Crystal record: FeCo2Pt (Fm-3m)

This crystal was modelled from FeCo2Ge (Fm-3m) by replacing Ge by Pt.

Method
Structure relaxed by PBE in the program VASP. Relaxed separately: the machine-learned potential PET-OMat-S and r2SCAN (VASP).

Computing times, on virtual CPUs of a shared server
Method | k-points | One run
PBE (VASP) | 11×11×11 | 65 s on 1 CPU
r2SCAN (VASP) | 11×11×11 | 3.8 min on 1 CPU
PET-OMat-S | n/a | under 1 s on 1 CPU
One run is the wall time to compute the 4-atom cell from scratch, at fixed geometry with those k-points, plus any analysis of its bands, orbitals and charges, which differs between methods.

A machine-learned potential finds that this structure, once disturbed, distorts and gains at least 100 meV per atom. The plasma energy is the unscreened one, from the bands' slopes on the Fermi surface, which was sampled on a fine grid of its own, and not on the k-mesh. It is not the plasmon's energy, which is shifted by transitions between bands. Among metals that have been measured, Drude fits to optical data mostly come within 10% of such values for simple and noble metals. They are up to about 40% lower for transition metals and their compounds, and lower still for strongly correlated ones. Spin-orbit coupling can matter with Pt: in tests on metals with 5d elements, it lowered the plasma energy by 5% typically and 17% at most. Bulk FeCo2Pt was computed with parallel spins. At its relaxed geometry under PBE, the lower of two antiparallel starts ends about 150 meV per magnetic atom higher, and no other order was tried.

Structure
The crystal is cubic, Fm-3m (No. 225), with a = 5.872 Å. Its sites are Fe 4a (0, 0, 0); Co 8c (1/4, 1/4, 1/4); Pt 4b (0, 0, 1/2).

Stability
At 0 K, PBE finds it unstable against strain.

Properties
Formation energy (eV/atom): PBE gives 0.020, PET-OMat-S gives 0.011, r2SCAN gives −0.117
Spin moment per atom (μB): PBE gives 1.68, r2SCAN gives 1.83
Volume per atom (Å³): PBE gives 12.65, PET-OMat-S gives 12.60, r2SCAN gives 12.64
Drude plasma energy (mean over directions), in eV: PBE gives 5.87

It has no band gap in PBE, and the states at the Fermi level are mainly Co d.